AgNbWO6 (P-421m)

This crystal was derived from LiNbWO6 (P-421m) by replacing Li by Ag.

How was it computed?
We optimised the atoms and lattice with plane-wave HSE06 in VASP, keeping the symmetry. For comparison we relaxed it with r2SCAN (VASP) and the machine-learned potential PET-OMAD-S.

Computing times, on virtual CPUs of a shared AMD EPYC server
Method | k-points | One run
HSE06 (VASP) | 3×3×2 | 18 min on 16 CPUs
r2SCAN (VASP) | 4×4×2 | 4.2 min on 2 CPUs
MN15-L (VASP) | 4×4×2 | 20 min on 8 CPUs
MS2 (VASP) | 4×4×2 | 5.8 min on 2 CPUs
DD-r2SCANH (VASP) | 3×3×1 | 5.2 min on 8 CPUs
G0W0@r2SCAN (VASP) | 3×3×2 | 32 min on 16 CPUs
G0W0+BSE (VASP) | 5×5×3 | 24 min on 16 CPUs
PET-OMAD-S | n/a | under 1 s on 1 CPU
One run is the wall time to compute the 18-atom cell from scratch, at fixed geometry with those k-points, plus any analysis of its bands, orbitals and charges, which differs between methods. One run of DD-r2SCANH (VASP) leaves out the run for its permittivity. Semilocal runs correct the energies, forces and stresses of HSE06 (VASP) for a coarse k-mesh, and a single run's time leaves them out. The time of a method with +BSE in its name includes its semilocal bands and screening, but not the run whose gap it borrows.

A machine-learned potential finds that this structure, once disturbed, distorts and gains at least 5 meV per atom. Spin-orbit coupling is left out of the properties listed below, though the crystal holds W. Optical values are for the mean permittivity over polarisations, from direct transitions, broadened by 0.1 eV or more, and lack excitons, local fields and phonons. They have a k-mesh of their own (10×10×4), which can leave them a few per cent off. For HSE06 they come from its own bands, often on a coarser mesh. The onset of absorption is not the band gap. In tests on known crystals, it was typically 23% too low in PBEsol and 8% too low in r2SCAN, but 9% too high with the hybrid HSE06. In tests on transparent crystals, the index at 589 nm was typically 11% too high in PBEsol and 6% too high in r2SCAN, and 3 or 4% off with the hybrid HSE06. The HSE06 k-mesh is coarse, which can put its gap about 0.1 eV off. A review of the runs doubts the band gap and onset of strong absorption (10 per μm) from MS2 (VASP) and MN15-L (VASP), as the result may owe much to the strain of another method's geometry.

Where are the atoms?
data_AgNbWO6
_symmetry_space_group_name_H-M 'P-421m'
_symmetry_Int_Tables_number 113
_cell_length_a 4.722
_cell_length_b 4.722
_cell_length_c 10.418
_cell_angle_alpha 90
_cell_angle_beta 90
_cell_angle_gamma 90
loop_
_atom_site_label
_atom_site_fract_x
_atom_site_fract_y
_atom_site_fract_z
Ag1 0.5 0 0.4305
O1 0.7177 0.2177 0.1965
O2 0.1974 0.3026 0.3469
O3 0.1968 0.3032 0.0706
Nb1 0.5 0 0.0813
W1 0 0.5 0.2358

What does the calculation predict?
Band gap (eV): HSE06 gives 3.81, r2SCAN gives 2.46
Formation energy (eV/atom): HSE06 gives −2.046, r2SCAN gives −2.194
Volume per atom (Å³): HSE06 gives 12.90, r2SCAN gives 12.87, PET-OMAD-S gives 12.71
Onset of strong absorption (10 per μm), in eV: HSE06 gives 4.34, r2SCAN gives 3.06
Reflectance at 589 nm (%): HSE06 gives 14.8, r2SCAN gives 20.7
Refractive index at 589 nm: HSE06 gives 2.25, r2SCAN gives 2.67

Excitons were added by the Bethe-Salpeter equation (G0W0+BSE, in VASP), on r2SCAN bands moved rigidly to the gap of G0W0@r2SCAN. In tests, such excitons' binding energies lay 10 to 90% above those of published calculations. The ions are held still. In a polar crystal their screening weakens the real binding, at times severalfold if it is well under 1 eV. The equation's k-mesh and limited bands can put its refractive index 5% off, or 10% near the absorption edge. Too narrow a borrowed gap puts the excitons too low by as much, and an index too high. In G0W0+BSE, the lowest direct exciton's binding energy is 0.60 eV and the mean refractive index at 589 nm is 2.49. The binding energy counts from the smallest direct gap, and that exciton is dark or weak.

What is known of its stability?
At 0 K, PET-OMAD-S finds it unstable, with imaginary vibration at the zone centre (down to 33i cm⁻¹).